Crystal record: VIrSn (P21/c)

The starting structure is that of NbIrGe (Pnma), with Nb replaced by V, and Ge replaced by Sn.

VASP relaxed the atoms and the lattice in PBE, with PBE PAW potentials (V_pv, Sn_d, Ir), a 520 eV cutoff, Gaussian smearing of 0.1 eV and 5×3×3 k-points along the computed cell's own vectors. The spins are collinear and spin–orbit coupling is left out, so no moment has an orbital part. An atom's moment is the part within a sphere round it, so the atoms' moments needn't add up to the cell's. In a test, such moments on V to Ni lay typically 0.2 to 0.4 μB from measured ordered moments. In a test, a search of spin orders like the one below ended with antiparallel spins for three in four known antiferromagnets, and with parallel ones for seven in eight ferromagnets.

Computing times, on virtual CPUs of a shared Intel Xeon server
Method | k-points | Work | Runs | Total CPU time
PBE (VASP) | 5×3×3 | 1 cell of 24 atoms, relaxed | 10 | 6.8 h
A total includes any relaxation, mostly from another method's geometry, and further runs for band edges, spin states, other properties or references, whose cells and meshes can differ.

The atoms moved far, or the cell changed much in shape, as it relaxed. So its bonds may not be those of the starting structure. The relaxed crystal lies within 0.1 Å of the higher symmetry Pnma. In a test of crystals so near a higher symmetry, about one in twenty had stopped over 1 meV per atom short of its minimum. The PBE formation energy is against the pure elements, each relaxed by the same method, and has no fitted corrections. In a test on known compounds, such values lay typically 0.05 eV per atom from measured enthalpies, and over 0.18 in one case of ten. It doesn't show whether the crystal is stable against other compounds.

The crystal is monoclinic (P21/c). Its 24-atom cell in fractional coordinates:
a, b, c = 5.496, 8.13, 8.919 Å; α, β, γ = 90°, 90.23°, 90°
V 0.4483 0.2453 0.6258
V 0.0517 0.7453 0.8742
V 0.9483 0.2547 0.6258
V 0.5517 0.7547 0.8742
V 0.4483 0.2453 0.1258
V 0.0517 0.7453 0.3742
V 0.9483 0.2547 0.1258
V 0.5517 0.7547 0.3742
Sn 0.6918 0.1033 0.8768
Sn 0.1918 0.3967 0.8768
Sn 0.3082 0.8967 0.6232
Sn 0.8082 0.6033 0.6232
Sn 0.6918 0.1033 0.3768
Sn 0.1918 0.3967 0.3768
Sn 0.3082 0.8967 0.1232
Sn 0.8082 0.6033 0.1232
Ir 0.1942 0.0626 0.8727
Ir 0.6942 0.4374 0.8727
Ir 0.3058 0.5626 0.6273
Ir 0.8058 0.9374 0.6273
Ir 0.1942 0.0626 0.3727
Ir 0.6942 0.4374 0.3727
Ir 0.3058 0.5626 0.1273
Ir 0.8058 0.9374 0.1273

Spin moments in μB, in the same order of atoms:
PBE: 1.60 1.60 −1.60 −1.60 −1.60 −1.60 1.60 1.60 −0.01 0.01 0.01 −0.01 0.01 −0.01 −0.01 0.01 −0.03 0.03 −0.03 0.03 0.03 −0.03 0.03 −0.03

Net spin moment of the 24-atom cell: PBE gives 0.00 μB
Formation energy: PBE gives −0.125 eV/atom
Volume: PBE gives 16.61 Å³ per atom

In PBE the state given has antiparallel spins that cancel, and no gap or one of under 0.1 eV. Its spins started with sizes of 2.5 μB on V. The cell was doubled to hold this order. The crystal was first relaxed from a start with parallel spins, and two other patterns of signs were then tried at that geometry. The lower lay 83 meV per atom of V below the first state, so it was relaxed in its turn and is the one given. The first had parallel spins, with a net moment of 10.93 μB for this cell. An order that wasn't tried may lie lower. The relaxation kept the symmetry of the atoms and their starting spins. Any distortions of under 0.02 Å were then averaged out. The crystal started in the space group Pnma and ended in P21/c. That change may belong to this one state at 0 K, and need not be seen in a sample.